Magnetic moments of LuV3O9 (P21/m)

The starting structure is that of PrTa3O9 (P21/m), with Ta replaced by V, and Pr replaced by Lu.

VASP relaxed the atoms and the lattice in PBE+U, with PBE PAW potentials (O, V_pv, Lu_3), a 520 eV cutoff, Gaussian smearing of 0.05 eV, U = 3.25 eV on V d and 5×3×3 k-points along the computed cell's own vectors. r2SCAN was run once at that geometry, with no U, from the same starting spins. The spins are collinear and spin–orbit coupling is left out, so no moment has an orbital part. An atom's moment is the part within a sphere round it, so the atoms' moments needn't add up to the cell's.

Computing times, on virtual CPUs of a shared Intel Xeon server
Method | k-points | Work | Runs | Total CPU time
PBE+U (VASP) | 5×3×3 | 1 cell of 26 atoms, relaxed | 4 | 2.9 h
r2SCAN (VASP) | 5×3×3 | 1 cell of 26 atoms, fixed geometry | 1 | 90 min
A total includes any relaxation, mostly from another method's geometry, and further runs for band edges, spin states, other properties or references, whose cells and meshes can differ.

A machine-learned potential finds that the relaxed structure, once disturbed, distorts and gains about 21 meV per atom or more. With the Lu_3 pseudopotential, Lu's bonds to O and F come out up to about 1% shorter than in all-electron runs with the same functional, and volumes up to 4% smaller. The PBE+U formation energy is against the pure elements, each relaxed by the same method but with no U on V. It includes the fitted corrections of Wang et al. (2021) that the Materials Project uses: −0.687 eV for each O and −1.700 eV for each V. In a test on known compounds, such values lay typically 0.05 eV per atom from measured enthalpies, and over 0.18 in one case of ten. It doesn't show whether the crystal is stable against other compounds.

The crystal is monoclinic (P21/m). Its 26-atom cell in extended XYZ format, in Å:
26
Lattice="5.0529 0 -0.0032 0 7.1276 0 -0.3232 0 7.8573" pbc="T T T"
O 1.625 6.725 0.956
O 3.105 0.402 6.898
O 4.229 0.435 1.659
O 3.251 5.346 2.678
O 3.583 0.312 4.228
O 4.229 3.129 1.659
O 1.625 3.966 0.956
O 1.146 3.876 3.626
O 4.573 5.346 0.139
O 0.501 6.692 6.196
O 2.66 5.346 5.444
O 0.501 3.999 6.196
O 2.069 1.782 2.41
O 3.105 3.162 6.898
O 1.146 6.815 3.626
O 3.583 3.252 4.228
O 1.478 1.782 5.176
O 0.156 1.782 7.715
V 2.193 3.497 5.484
V 2.193 0.067 5.484
V 2.537 7.061 2.37
V 0 0 0
V 2.537 3.63 2.37
V 0 3.564 0
Lu 0.041 1.782 3.392
Lu 4.689 5.346 4.463

Spin moments in μB, in the same order of atoms:
PBE+U: 0.00 0.00 0.00 0.00 0.00 0.00 0.00 0.00 0.00 0.00 0.00 0.00 0.00 0.00 0.00 0.00 0.00 0.00 0.00 0.00 0.00 0.00 0.00 0.00 0.00 0.00
r2SCAN: 0.00 0.00 0.00 0.00 0.00 0.00 0.00 0.00 0.00 0.00 0.00 0.00 0.00 0.00 0.00 0.00 0.00 0.00 0.00 0.00 0.00 0.00 0.00 0.00 0.00 0.00

Net spin moment of the 26-atom cell: PBE+U gives 0.00 μB, r2SCAN gives 0.00 μB
Formation energy: PBE+U gives −2.639 eV/atom
Volume: PBE+U gives 10.88 Å³ per atom

In PBE+U the state given has no atom with a moment of 0.1 μB or more, and a gap at the computed k-points. Its spins started with sizes of 3 μB on V. The crystal was first relaxed from a start with parallel spins, and two other patterns of signs were then tried at that geometry. Both ended with much the same moments as the first. An order that wasn't tried may lie lower. The relaxation kept the symmetry of the atoms and their starting spins. Any distortions of under 0.02 Å were then averaged out.